Relaxed structures: GaAlO3

One point defect at a time was put into GaAlO3: O vacancy (site 1 of 9); Ga-on-Al antisite (site 1 of 3); Al vacancy (site 3 of 3). The perfect cell has 30 atoms. Its lattice was held, and the atoms relaxed.

GaAlO3 (Cm), relaxed in HSE06:
{"group": "Cm", "cell": {"a": 15.956, "b": 3.068, "c": 6.129, "beta": 106.85}, "sites": [["Al", "2a", 0.1035, 0, 0.9172], ["Al", "2a", 0.268, 0.5, 0.9203], ["Al", "2a", 0.4356, 0.5, 0.4227], ["Ga", "2a", 0.1017, 0.5, 0.4196], ["Ga", "2a", 0.2697, 0, 0.4191], ["Ga", "2a", 0.4348, 0, 0.9222], ["O", "2a", 0.0624, 0, 0.5837], ["O", "2a", 0.1393, 0, 0.2476], ["O", "2a", 0.1577, 0.5, 0.9157], ["O", "2a", 0.2317, 0.5, 0.5837], ["O", "2a", 0.3092, 0.5, 0.2498], ["O", "2a", 0.3194, 0, 0.9123], ["O", "2a", 0.3998, 0, 0.5786], ["O", "2a", 0.4697, 0, 0.2603], ["O", "2a", 0.4947, 0.5, 0.9201]]}

GaAlO3 (Cm), relaxed in r2SCAN+D4:
{"group": "Cm", "cell": {"a": 15.914, "b": 3.06, "c": 6.11, "beta": 106.86}, "sites": [["Al", "2a", 0.1035, 0, 0.9167], ["Al", "2a", 0.268, 0.5, 0.9202], ["Al", "2a", 0.4355, 0.5, 0.4225], ["Ga", "2a", 0.1017, 0.5, 0.4191], ["Ga", "2a", 0.2696, 0, 0.419], ["Ga", "2a", 0.4347, 0, 0.922], ["O", "2a", 0.0624, 0, 0.5841], ["O", "2a", 0.1393, 0, 0.2472], ["O", "2a", 0.1577, 0.5, 0.9159], ["O", "2a", 0.2317, 0.5, 0.5843], ["O", "2a", 0.3093, 0.5, 0.2496], ["O", "2a", 0.3193, 0, 0.9125], ["O", "2a", 0.3999, 0, 0.5793], ["O", "2a", 0.4695, 0, 0.2599], ["O", "2a", 0.4948, 0.5, 0.9209]]}

A neutral O vacancy (site 1 of 9) in GaAlO3 (Cm), 30-atom cell, relaxed in HSE06:
29
Lattice="0 6.1356 0 -1.7746 3.0678 5.8663 7.978 -1.5339 -0.0022" pbc="T T T"
Ga 0.88 4.602 0.446
Al 3.496 0.044 0.484
O 5.274 0.013 0.489
Ga 1.16 1.53 0.463
Al 6.207 1.518 0.473
O -0.017 3.005 0.467
Al 3.522 3.032 0.486
O 5.309 3.057 0.487
O 2.725 4.6 0.504
Al 6.194 4.62 0.486
O -0.022 6.196 0.472
O 6.24 1.531 2.433
O 3.496 3.013 2.41
O 6.233 4.605 2.424
O 3.49 6.188 2.417
O 0.887 1.532 2.543
O 0.857 4.602 2.459
Al -0.006 3.074 3.381
Ga 5.341 3.063 3.403
Ga 2.621 4.601 3.396
Al -0.007 6.129 3.381
Ga 5.328 6.14 3.387
Ga 2.627 1.536 3.458
O -0.816 4.603 4.301
O -0.855 7.668 4.33
O 4.407 1.538 4.408
O 1.683 3.131 4.444
O 4.411 4.598 4.366
O 1.688 6.07 4.452

A neutral O vacancy (site 1 of 9) in GaAlO3 (Cm), 30-atom cell, relaxed in PBEsol:
29
Lattice="0 6.1582 0 -1.7804 3.0791 5.8634 8.0049 -1.5396 -0.0021" pbc="T T T"
Ga 0.884 4.619 0.443
Al 3.504 0.05 0.484
O 5.29 0.012 0.488
Ga 1.176 1.536 0.465
Al 6.227 1.523 0.471
O -0.014 3.012 0.466
Al 3.529 3.036 0.486
O 5.325 3.069 0.486
O 2.737 4.617 0.504
Al 6.215 4.636 0.488
O -0.018 6.224 0.473
O 6.262 1.537 2.43
O 3.506 3.02 2.411
O 6.255 4.622 2.423
O 3.499 6.215 2.417
O 0.892 1.539 2.538
O 0.858 4.619 2.451
Al -0.006 3.086 3.375
Ga 5.358 3.074 3.406
Ga 2.631 4.617 3.389
Al -0.007 6.151 3.375
Ga 5.344 6.163 3.387
Ga 2.634 1.541 3.466
O -0.814 4.62 4.301
O -0.853 7.697 4.326
O 4.423 1.543 4.412
O 1.683 3.146 4.442
O 4.424 4.615 4.366
O 1.688 6.088 4.448

A neutral O vacancy (site 1 of 9) in GaAlO3 (Cm), 30-atom cell, relaxed in r2SCAN:
29
Lattice="0 6.1332 0 -1.7735 3.0666 5.867 7.9749 -1.5333 -0.0017" pbc="T T T"
Ga 0.878 4.601 0.446
Al 3.492 0.045 0.484
O 5.27 0.013 0.489
Ga 1.172 1.53 0.465
Al 6.205 1.516 0.473
O -0.015 2.999 0.464
Al 3.519 3.029 0.487
O 5.307 3.056 0.487
O 2.724 4.598 0.502
Al 6.192 4.619 0.488
O -0.02 6.199 0.469
O 6.239 1.53 2.431
O 3.494 3.01 2.41
O 6.231 4.604 2.423
O 3.487 6.187 2.416
O 0.887 1.532 2.542
O 0.856 4.6 2.454
Al -0.007 3.073 3.381
Ga 5.339 3.062 3.408
Ga 2.621 4.598 3.393
Al -0.008 6.127 3.381
Ga 5.325 6.137 3.389
Ga 2.625 1.535 3.465
O -0.813 4.601 4.303
O -0.853 7.665 4.333
O 4.405 1.537 4.413
O 1.68 3.132 4.446
O 4.408 4.596 4.369
O 1.685 6.065 4.453

A neutral O vacancy (site 1 of 9) in GaAlO3 (Cm), 30-atom cell, relaxed in r2SCAN+D4:
29
Lattice="0 6.12 0 -1.7704 3.06 5.8481 7.9569 -1.53 -0.0029" pbc="T T T"
Ga 0.876 4.591 0.444
Al 3.482 0.048 0.483
O 5.257 0.013 0.486
Ga 1.173 1.526 0.464
Al 6.192 1.513 0.47
O -0.013 2.991 0.461
Al 3.509 3.02 0.486
O 5.294 3.049 0.484
O 2.719 4.588 0.501
Al 6.177 4.609 0.486
O -0.019 6.187 0.468
O 6.224 1.527 2.421
O 3.486 3.003 2.402
O 0.853 4.591 2.444
O 6.217 4.594 2.413
O 3.478 6.175 2.408
O 0.885 1.529 2.532
Al -0.007 3.066 3.368
Ga 5.327 3.055 3.396
Ga 2.615 4.588 3.381
Al -0.008 6.113 3.369
Ga 5.312 6.125 3.376
Ga 2.617 1.532 3.458
O -0.811 4.591 4.29
O -0.851 7.649 4.318
O 4.395 1.534 4.399
O 1.674 3.125 4.431
O 4.398 4.586 4.355
O 1.68 6.052 4.438

A neutral Ga-on-Al antisite (site 1 of 3) in GaAlO3 (Cm), 30-atom cell, relaxed in HSE06:
30
Lattice="0 6.1356 0 -1.7746 3.0678 5.8663 7.978 -1.5339 -0.0022" pbc="T T T"
Al 3.547 -0.005 0.466
O 5.282 -0.048 0.495
Ga 0.918 1.522 0.461
O 2.734 1.531 0.512
Ga 6.175 1.535 0.482
O -0.001 3.066 0.469
Al 3.541 3.073 0.465
O 5.278 3.116 0.496
Ga 0.908 4.613 0.453
O 2.719 4.605 0.519
Al 6.189 4.601 0.483
O -0.056 6.138 0.465
O 3.531 3.062 2.439
O 6.26 4.601 2.441
O 3.534 6.141 2.44
O 0.853 1.529 2.475
O 6.248 1.535 2.477
O 0.849 4.606 2.473
Ga 2.644 1.533 3.41
Al 0.012 3.067 3.398
Ga 5.328 3.068 3.401
Ga 2.634 4.603 3.389
Al 0.004 6.136 3.393
Ga 5.328 6.135 3.399
O -0.823 4.6 4.345
O -0.825 7.671 4.342
O 4.426 1.534 4.409
O 1.708 3.068 4.4
O 4.423 4.602 4.364
O 1.708 6.135 4.403

A neutral Ga-on-Al antisite (site 1 of 3) in GaAlO3 (Cm), 30-atom cell, relaxed in PBEsol:
30
Lattice="0 6.1582 0 -1.7804 3.0791 5.8634 8.0049 -1.5396 -0.0021" pbc="T T T"
Al 3.558 -0.004 0.465
O 5.3 -0.048 0.493
Ga 0.921 1.528 0.46
O 2.743 1.537 0.513
Ga 6.195 1.54 0.485
O -0.002 3.077 0.467
Al 3.552 3.083 0.465
O 5.296 3.127 0.494
Ga 0.912 4.63 0.453
O 2.729 4.622 0.52
Al 6.211 4.618 0.487
O -0.054 6.16 0.464
O 3.544 3.073 2.437
O 6.282 4.618 2.44
O 3.547 6.164 2.437
O 0.855 1.535 2.47
O 6.271 1.54 2.475
O 0.85 4.623 2.469
Ga 2.654 1.538 3.409
Al 0.014 3.079 3.393
Ga 5.345 3.079 3.403
Ga 2.643 4.62 3.388
Al 0.005 6.159 3.389
Ga 5.344 6.158 3.4
O -0.822 4.616 4.342
O -0.824 7.7 4.339
O 4.442 1.539 4.41
O 1.712 3.08 4.399
O 4.437 4.619 4.365
O 1.711 6.158 4.401

A neutral Ga-on-Al antisite (site 1 of 3) in GaAlO3 (Cm), 30-atom cell, relaxed in r2SCAN:
30
Lattice="0 6.1332 0 -1.7735 3.0666 5.867 7.9749 -1.5333 -0.0017" pbc="T T T"
Al 3.546 -0.005 0.466
O 5.28 -0.048 0.494
Ga 0.918 1.521 0.462
O 2.733 1.53 0.511
Ga 6.173 1.534 0.485
O -0.002 3.065 0.463
Al 3.539 3.071 0.465
O 5.276 3.115 0.494
Ga 0.908 4.612 0.455
O 2.718 4.603 0.517
Al 6.187 4.599 0.486
O -0.056 6.135 0.462
O 3.53 3.061 2.438
O 6.259 4.599 2.441
O 3.533 6.139 2.438
O 0.852 1.529 2.471
O 6.247 1.534 2.476
O 0.848 4.604 2.47
Ga 2.644 1.532 3.411
Al 0.013 3.066 3.399
Ga 5.326 3.067 3.405
Ga 2.634 4.601 3.391
Al 0.004 6.133 3.395
Ga 5.325 6.133 3.403
O -0.82 4.597 4.347
O -0.822 7.669 4.344
O 4.425 1.533 4.412
O 1.707 3.067 4.402
O 4.42 4.6 4.369
O 1.706 6.133 4.404

A neutral Ga-on-Al antisite (site 1 of 3) in GaAlO3 (Cm), 30-atom cell, relaxed in r2SCAN+D4:
30
Lattice="0 6.12 0 -1.7704 3.06 5.8481 7.9569 -1.53 -0.0029" pbc="T T T"
Al 3.538 -0.005 0.465
O 5.268 -0.048 0.491
Ga 0.916 1.518 0.461
O 2.727 1.527 0.509
Ga 6.158 1.531 0.483
O -0.002 3.058 0.461
Al 3.531 3.065 0.464
O 5.264 3.109 0.492
Ga 0.906 4.602 0.454
O 2.712 4.593 0.516
Al 6.173 4.59 0.484
O -0.056 6.122 0.459
O 3.522 3.054 2.429
O 6.244 4.589 2.432
O 3.525 6.126 2.429
O 0.85 1.525 2.463
O 6.233 1.531 2.466
O 0.845 4.595 2.461
Ga 2.637 1.529 3.401
Al 0.012 3.06 3.388
Ga 5.313 3.06 3.393
Ga 2.627 4.591 3.38
Al 0.004 6.12 3.383
Ga 5.313 6.12 3.39
O -0.819 4.588 4.333
O -0.821 7.652 4.33
O 4.414 1.53 4.397
O 1.702 3.06 4.388
O 4.409 4.59 4.354
O 1.701 6.12 4.39

A neutral Al vacancy (site 3 of 3) in GaAlO3 (Cm), 30-atom cell, spin-polarized, relaxed in HSE06:
29
Lattice="0 6.1356 0 -1.7746 3.0678 5.8663 7.978 -1.5339 -0.0022" pbc="T T T"
O 5.356 -0.006 0.445
Ga 0.947 1.566 0.445
O -0.068 3.063 0.427
Ga 0.923 4.576 0.435
Al 3.609 -0.011 0.502
Al 6.175 1.531 0.488
O 2.802 1.586 0.493
O 5.324 3.084 0.52
O 2.777 4.54 0.494
Al 6.219 4.613 0.493
O -0.009 6.145 0.484
O 0.851 1.6 2.428
O 6.199 1.558 2.427
O 0.845 4.54 2.43
O 6.219 4.58 2.427
O 3.565 6.134 2.361
O 3.489 3.06 2.69
Ga 2.615 1.515 3.449
Al -0.007 3.073 3.374
Ga 5.282 3.069 3.416
Ga 2.614 4.615 3.447
Al 0.03 6.13 3.357
Ga 5.317 6.132 3.41
O 1.701 6.136 4.207
O -0.831 4.609 4.324
O -0.818 7.663 4.306
O 4.393 4.7 4.447
O 4.425 1.435 4.462
O 1.576 3.068 4.512

A neutral Al vacancy (site 3 of 3) in GaAlO3 (Cm), 30-atom cell, spin-polarized, relaxed in PBEsol:
29
Lattice="0 6.1582 0 -1.7804 3.0791 5.8634 8.0049 -1.5396 -0.0021" pbc="T T T"
Ga 0.988 1.559 0.442
Ga 0.954 4.604 0.446
Al 3.582 -0.001 0.485
O 5.349 -0.003 0.478
Al 6.187 1.548 0.498
O 2.808 1.592 0.5
O -0.052 3.066 0.457
O 5.389 3.086 0.506
O 2.775 4.585 0.5
Al 6.208 4.614 0.493
O -0.028 6.174 0.471
O 6.244 1.537 2.448
O 6.247 4.619 2.445
O 3.539 6.158 2.425
O 0.852 1.562 2.463
O 0.842 4.59 2.459
O 3.527 3.078 2.611
Ga 2.626 1.532 3.438
Al -0.009 3.077 3.376
Ga 5.346 3.077 3.384
Ga 2.624 4.623 3.429
Al -0.025 6.156 3.361
Ga 5.328 6.158 3.411
O -0.834 4.621 4.312
O 1.675 6.152 4.259
O -0.836 7.693 4.312
O 4.421 1.501 4.416
O 1.655 3.076 4.43
O 4.415 4.657 4.414

A neutral Al vacancy (site 3 of 3) in GaAlO3 (Cm), 30-atom cell, spin-polarized, relaxed in r2SCAN:
29
Lattice="0 6.1332 0 -1.7735 3.0666 5.867 7.9749 -1.5333 -0.0017" pbc="T T T"
Ga 0.962 1.562 0.446
O -0.066 3.059 0.432
Ga 0.936 4.576 0.441
Al 3.592 -0.011 0.493
O 5.345 -0.005 0.457
Al 6.165 1.538 0.494
O 2.8 1.583 0.495
O 5.339 3.08 0.515
O 2.775 4.541 0.495
Al 6.203 4.603 0.496
O -0.016 6.144 0.476
O 6.207 1.547 2.437
O 0.852 1.586 2.44
O 0.845 4.549 2.44
O 6.222 4.589 2.438
O 3.546 6.132 2.379
O 3.504 3.063 2.661
Ga 2.616 1.52 3.447
Al -0.008 3.069 3.375
Ga 5.299 3.068 3.405
Ga 2.614 4.611 3.444
Al 0.01 6.13 3.364
Ga 5.313 6.132 3.414
O 1.685 6.133 4.232
O -0.83 4.605 4.321
O -0.821 7.662 4.31
O 4.411 1.452 4.447
O 4.387 4.684 4.438
O 1.606 3.064 4.48

A neutral Al vacancy (site 3 of 3) in GaAlO3 (Cm), 30-atom cell, spin-polarized, relaxed in r2SCAN+D4:
29
Lattice="0 6.12 0 -1.7704 3.06 5.8481 7.9569 -1.53 -0.0029" pbc="T T T"
Ga 0.962 1.56 0.444
O -0.066 3.054 0.432
Ga 0.939 4.566 0.438
Al 3.583 -0.015 0.49
O 5.332 -0.005 0.455
Al 6.149 1.536 0.492
O 2.799 1.582 0.493
O 5.318 3.074 0.511
O 2.775 4.521 0.494
Al 6.188 4.592 0.494
O -0.015 6.131 0.474
O 6.192 1.544 2.428
O 0.85 1.582 2.432
O 0.844 4.543 2.433
O 6.207 4.579 2.428
O 3.533 6.117 2.373
O 3.496 3.054 2.645
Ga 2.609 1.517 3.437
Al -0.009 3.064 3.363
Ga 5.285 3.062 3.393
Ga 2.606 4.6 3.433
Al 0.009 6.118 3.352
Ga 5.3 6.118 3.4
O 1.679 6.122 4.227
O -0.828 4.596 4.307
O -0.82 7.646 4.296
O 4.4 1.45 4.431
O 4.376 4.671 4.421
O 1.602 3.061 4.464
